Relaxed structures: La2Au6Al

A uniaxial stress strained La2Au6Al along [0001]. Positive strain is tensile. Indices refer to the conventional cell of the ordered crystal (P-3m1). The atoms and the rest of the lattice relaxed, so that the only stress is the imposed one.

La2Au6Al (P-3m1), relaxed in PBEsol:
{"group": "P-3m1", "cell": {"a": 6.265, "c": 5.545}, "sites": [["Al", "1a", 0, 0, 0], ["Au", "6i", 0.179, 0.358, 0.6894], ["La", "2d", "1/3", "2/3", 0.1717]]}

La2Au6Al (P-3m1), relaxed in HSE06:
{"group": "P-3m1", "cell": {"a": 6.367, "c": 5.579}, "sites": [["Al", "1a", 0, 0, 0], ["Au", "6i", 0.179, 0.3581, 0.6908], ["La", "2d", "1/3", "2/3", 0.1727]]}

La2Au6Al (P-3m1), -1.6% uniaxial strain along [0001], relaxed in r2SCAN:
{"group": "P-3m1", "cell": {"a": 6.407, "c": 5.479}, "sites": [["Al", "1a", 0, 0, 0], ["Au", "6i", 0.1792, 0.3583, 0.6934], ["La", "2d", "1/3", "2/3", 0.175]]}

La2Au6Al (P-3m1), -1.6% uniaxial strain along [0001], relaxed in PBEsol:
{"group": "P-3m1", "cell": {"a": 6.312, "c": 5.456}, "sites": [["Al", "1a", 0, 0, 0], ["Au", "6i", 0.1797, 0.3593, 0.6906], ["La", "2d", "1/3", "2/3", 0.1746]]}

La2Au6Al (P-3m1), -1.6% uniaxial strain along [0001], relaxed in HSE06:
{"group": "P-3m1", "cell": {"a": 6.412, "c": 5.49}, "sites": [["Al", "1a", 0, 0, 0], ["Au", "6i", 0.1796, 0.3591, 0.6921], ["La", "2d", "1/3", "2/3", 0.1755]]}

La2Au6Al (P-3m1), -0.8% uniaxial strain along [0001], relaxed in r2SCAN:
{"group": "P-3m1", "cell": {"a": 6.384, "c": 5.523}, "sites": [["Al", "1a", 0, 0, 0], ["Au", "6i", 0.1789, 0.3579, 0.6928], ["La", "2d", "1/3", "2/3", 0.1736]]}

La2Au6Al (P-3m1), -0.8% uniaxial strain along [0001], relaxed in PBEsol:
{"group": "P-3m1", "cell": {"a": 6.288, "c": 5.5}, "sites": [["Al", "1a", 0, 0, 0], ["Au", "6i", 0.1794, 0.3587, 0.69], ["La", "2d", "1/3", "2/3", 0.1732]]}

La2Au6Al (P-3m1), -0.8% uniaxial strain along [0001], relaxed in HSE06:
{"group": "P-3m1", "cell": {"a": 6.389, "c": 5.535}, "sites": [["Al", "1a", 0, 0, 0], ["Au", "6i", 0.1793, 0.3586, 0.6914], ["La", "2d", "1/3", "2/3", 0.1741]]}

La2Au6Al (P-3m1), +0.8% uniaxial strain along [0001], relaxed in r2SCAN:
{"group": "P-3m1", "cell": {"a": 6.338, "c": 5.613}, "sites": [["Al", "1a", 0, 0, 0], ["Au", "6i", 0.1784, 0.3567, 0.6917], ["La", "2d", "1/3", "2/3", 0.1707]]}

La2Au6Al (P-3m1), +0.8% uniaxial strain along [0001], relaxed in PBEsol:
{"group": "P-3m1", "cell": {"a": 6.242, "c": 5.589}, "sites": [["Al", "1a", 0, 0, 0], ["Au", "6i", 0.1787, 0.3573, 0.6889], ["La", "2d", "1/3", "2/3", 0.1702]]}

La2Au6Al (P-3m1), +0.8% uniaxial strain along [0001], relaxed in HSE06:
{"group": "P-3m1", "cell": {"a": 6.344, "c": 5.624}, "sites": [["Al", "1a", 0, 0, 0], ["Au", "6i", 0.1787, 0.3575, 0.6902], ["La", "2d", "1/3", "2/3", 0.1712]]}

La2Au6Al (P-3m1), +1.6% uniaxial strain along [0001], relaxed in r2SCAN:
{"group": "P-3m1", "cell": {"a": 6.315, "c": 5.657}, "sites": [["Al", "1a", 0, 0, 0], ["Au", "6i", 0.178, 0.356, 0.6912], ["La", "2d", "1/3", "2/3", 0.1692]]}

La2Au6Al (P-3m1), +1.6% uniaxial strain along [0001], relaxed in PBEsol:
{"group": "P-3m1", "cell": {"a": 6.218, "c": 5.633}, "sites": [["Al", "1a", 0, 0, 0], ["Au", "6i", 0.1783, 0.3565, 0.6884], ["La", "2d", "1/3", "2/3", 0.1687]]}

La2Au6Al (P-3m1), +1.6% uniaxial strain along [0001], relaxed in HSE06:
{"group": "P-3m1", "cell": {"a": 6.322, "c": 5.669}, "sites": [["Al", "1a", 0, 0, 0], ["Au", "6i", 0.1784, 0.3568, 0.6897], ["La", "2d", "1/3", "2/3", 0.1697]]}

La2Au6Al (P-3m1), +1.6% uniaxial strain along [0001], other dimensions held, relaxed in r2SCAN:
{"group": "P-3m1", "cell": {"a": 6.361, "c": 5.657}, "sites": [["Al", "1a", 0, 0, 0], ["Au", "6i", 0.1783, 0.3565, 0.6919], ["La", "2d", "1/3", "2/3", 0.1702]]}

La2Au6Al (P-3m1), +1.6% uniaxial strain along [0001], other dimensions held, relaxed in PBEsol:
{"group": "P-3m1", "cell": {"a": 6.265, "c": 5.633}, "sites": [["Al", "1a", 0, 0, 0], ["Au", "6i", 0.1786, 0.3571, 0.6889], ["La", "2d", "1/3", "2/3", 0.1698]]}

La2Au6Al (P-3m1), +1.6% uniaxial strain along [0001], other dimensions held, relaxed in HSE06:
{"group": "P-3m1", "cell": {"a": 6.367, "c": 5.669}, "sites": [["Al", "1a", 0, 0, 0], ["Au", "6i", 0.1786, 0.3573, 0.6903], ["La", "2d", "1/3", "2/3", 0.1707]]}
